Relaxed structures: RuPtZnAl

In RuPtZnAl, every Zn atom was replaced by Cu or Ga. Each began in the structure of RuPtZnAl, and the atoms and the lattice relaxed within its symmetry.

RuPtZnAl (F-43m), relaxed in LDA (VASP):
{"group": "F-43m", "cell": {"a": 5.96}, "sites": [["Al", "4d", 0.25, 0.25, 0.75], ["Pt", "4b", 0, 0, 0.5], ["Ru", "4a", 0, 0, 0], ["Zn", "4c", 0.25, 0.25, 0.25]]}

RuPtZnAl (F-43m), relaxed in N12 (VASP):
{"group": "F-43m", "cell": {"a": 6.005}, "sites": [["Al", "4d", 0.25, 0.25, 0.75], ["Pt", "4b", 0, 0, 0.5], ["Ru", "4a", 0, 0, 0], ["Zn", "4c", 0.25, 0.25, 0.25]]}

RuPtZnAl (F-43m), relaxed in revTPSS (VASP):
{"group": "F-43m", "cell": {"a": 5.99}, "sites": [["Al", "4d", 0.25, 0.25, 0.75], ["Pt", "4b", 0, 0, 0.5], ["Ru", "4a", 0, 0, 0], ["Zn", "4c", 0.25, 0.25, 0.25]]}

RuPtZnAl (F-43m), relaxed in HSE06 (our DFT code):
{"group": "F-43m", "cell": {"a": 6.007}, "sites": [["Al", "4d", 0.25, 0.25, 0.75], ["Pt", "4b", 0, 0, 0.5], ["Ru", "4a", 0, 0, 0], ["Zn", "4c", 0.25, 0.25, 0.25]]}

RuPtZnAl (F-43m), relaxed in HISS (our DFT code):
{"group": "F-43m", "cell": {"a": 5.985}, "sites": [["Al", "4d", 0.25, 0.25, 0.75], ["Pt", "4b", 0, 0, 0.5], ["Ru", "4a", 0, 0, 0], ["Zn", "4c", 0.25, 0.25, 0.25]]}

RuPtZnAl (F-43m), relaxed in vdW-DF (SIESTA):
{"group": "F-43m", "cell": {"a": 6.163}, "sites": [["Al", "4d", 0.25, 0.25, 0.75], ["Pt", "4b", 0, 0, 0.5], ["Ru", "4a", 0, 0, 0], ["Zn", "4c", 0.25, 0.25, 0.25]]}

RuPtCuAl (F-43m), relaxed in r2SCAN (our DFT code):
{"group": "F-43m", "cell": {"a": 5.97}, "sites": [["Al", "4d", 0.25, 0.25, 0.75], ["Cu", "4c", 0.25, 0.25, 0.25], ["Pt", "4b", 0, 0, 0.5], ["Ru", "4a", 0, 0, 0]]}

RuPtCuAl (F-43m), relaxed in PBEsol (our DFT code):
{"group": "F-43m", "cell": {"a": 5.952}, "sites": [["Al", "4d", 0.25, 0.25, 0.75], ["Cu", "4c", 0.25, 0.25, 0.25], ["Pt", "4b", 0, 0, 0.5], ["Ru", "4a", 0, 0, 0]]}

RuPtCuAl (F-43m), relaxed in N12 (VASP):
{"group": "F-43m", "cell": {"a": 5.963}, "sites": [["Al", "4d", 0.25, 0.25, 0.75], ["Cu", "4c", 0.25, 0.25, 0.25], ["Pt", "4b", 0, 0, 0.5], ["Ru", "4a", 0, 0, 0]]}

RuPtCuAl (F-43m), relaxed in HISS (our DFT code):
{"group": "F-43m", "cell": {"a": 5.949}, "sites": [["Al", "4d", 0.25, 0.25, 0.75], ["Cu", "4c", 0.25, 0.25, 0.25], ["Pt", "4b", 0, 0, 0.5], ["Ru", "4a", 0, 0, 0]]}

RuPtGaAl (F-43m), relaxed in PBEsol (our DFT code):
{"group": "F-43m", "cell": {"a": 6.024}, "sites": [["Al", "4d", 0.25, 0.25, 0.75], ["Ga", "4c", 0.25, 0.25, 0.25], ["Pt", "4b", 0, 0, 0.5], ["Ru", "4a", 0, 0, 0]]}

RuPtGaAl (F-43m), relaxed in LDA (VASP):
{"group": "F-43m", "cell": {"a": 5.99}, "sites": [["Al", "4d", 0.25, 0.25, 0.75], ["Ga", "4c", 0.25, 0.25, 0.25], ["Pt", "4b", 0, 0, 0.5], ["Ru", "4a", 0, 0, 0]]}

RuPtGaAl (F-43m), relaxed in N12 (VASP):
{"group": "F-43m", "cell": {"a": 6.031}, "sites": [["Al", "4d", 0.25, 0.25, 0.75], ["Ga", "4c", 0.25, 0.25, 0.25], ["Pt", "4b", 0, 0, 0.5], ["Ru", "4a", 0, 0, 0]]}

RuPtGaAl (F-43m), relaxed in revTPSS (VASP):
{"group": "F-43m", "cell": {"a": 6.023}, "sites": [["Al", "4d", 0.25, 0.25, 0.75], ["Ga", "4c", 0.25, 0.25, 0.25], ["Pt", "4b", 0, 0, 0.5], ["Ru", "4a", 0, 0, 0]]}

RuPtGaAl (F-43m), relaxed in HSE06 (our DFT code):
{"group": "F-43m", "cell": {"a": 6.024}, "sites": [["Al", "4d", 0.25, 0.25, 0.75], ["Ga", "4c", 0.25, 0.25, 0.25], ["Pt", "4b", 0, 0, 0.5], ["Ru", "4a", 0, 0, 0]]}

RuPtGaAl (F-43m), relaxed in HISS (our DFT code):
{"group": "F-43m", "cell": {"a": 5.998}, "sites": [["Al", "4d", 0.25, 0.25, 0.75], ["Ga", "4c", 0.25, 0.25, 0.25], ["Pt", "4b", 0, 0, 0.5], ["Ru", "4a", 0, 0, 0]]}

RuPtGaAl (F-43m), relaxed in vdW-DF (SIESTA):
{"group": "F-43m", "cell": {"a": 6.199}, "sites": [["Al", "4d", 0.25, 0.25, 0.75], ["Ga", "4c", 0.25, 0.25, 0.25], ["Pt", "4b", 0, 0, 0.5], ["Ru", "4a", 0, 0, 0]]}
